Crystal record: AlTi4W5 (P4/mmm)

This crystal was derived from TaNb4W5 (P4/mmm) by replacing Nb by Ti, then replacing Ta by Al.

Method
We optimised the atoms and lattice with plane-wave r2SCAN in our DFT code, keeping the symmetry. For comparison we relaxed it with the hybrid HSE06 (our DFT code), PBEsol (our DFT code) and the machine-learned potential SevenNet-0.

Computing times, on virtual CPUs of a shared AMD EPYC server
Method | k-points | One run
r2SCAN (our DFT code) | 10×10×2 | 53 s on 1 CPU
PBEsol (our DFT code) | 10×10×2 | 34 s on 1 CPU
TM (VASP) | 10×10×2 | not given
HSE06 (our DFT code) | 10×10×2 | 67 s on 6 CPUs
SevenNet-0 | n/a | under 1 s on 1 CPU
One run is the wall time to compute the 10-atom cell from scratch, at fixed geometry with those k-points, plus any analysis of its bands, orbitals and charges, which differs between methods.

HSE06 tends to make a metal's bands too wide and its moments too large, so a GGA is often nearer to measurement. The density of states is a broadened average over interpolated bands, and can be 20% or more from the value at the Fermi level itself.

Properties
Property | r2SCAN | HSE06 | PBEsol | SevenNet-0
Formation energy (eV/atom) | 0.100 | 0.152 | 0.069 | −0.198
Volume per atom (Å³) | 15.74 | 15.74 | 15.42 | 15.71
Bulk modulus (GPa) | 199 | 193 | 206 | 199
Density of states at E_F (states/eV per atom) | 1.14 | 0.80 | 1.14 | n/a
Shear modulus (GPa) | 49 | 55 | 55 | 45
Debye temperature from elasticity (K) | 272 | 286 | 285 | 261

It has no band gap in r2SCAN, and the states at the Fermi level are mainly W d and Ti d. It has none in HSE06 either. The force field EAM disagrees on the shear modulus, giving 92 GPa.

Stability
At 0 K, PBEsol finds no imaginary vibration at the zone centre. In r2SCAN it is unstable against its elements.

Structure
{"space_group": "P4/mmm (No. 123)", "abc_angstrom": [3.257, 3.257, 14.845], "angles": [90, 90, 90], "sites": [["Ti", "2g", 0, 0, 0.1928], ["Ti", "2g", 0, 0, 0.3982], ["Al", "1a", 0, 0, 0], ["W", "1d", 0.5, 0.5, 0.5], ["W", "2h", 0.5, 0.5, 0.0913], ["W", "2h", 0.5, 0.5, 0.2975]]}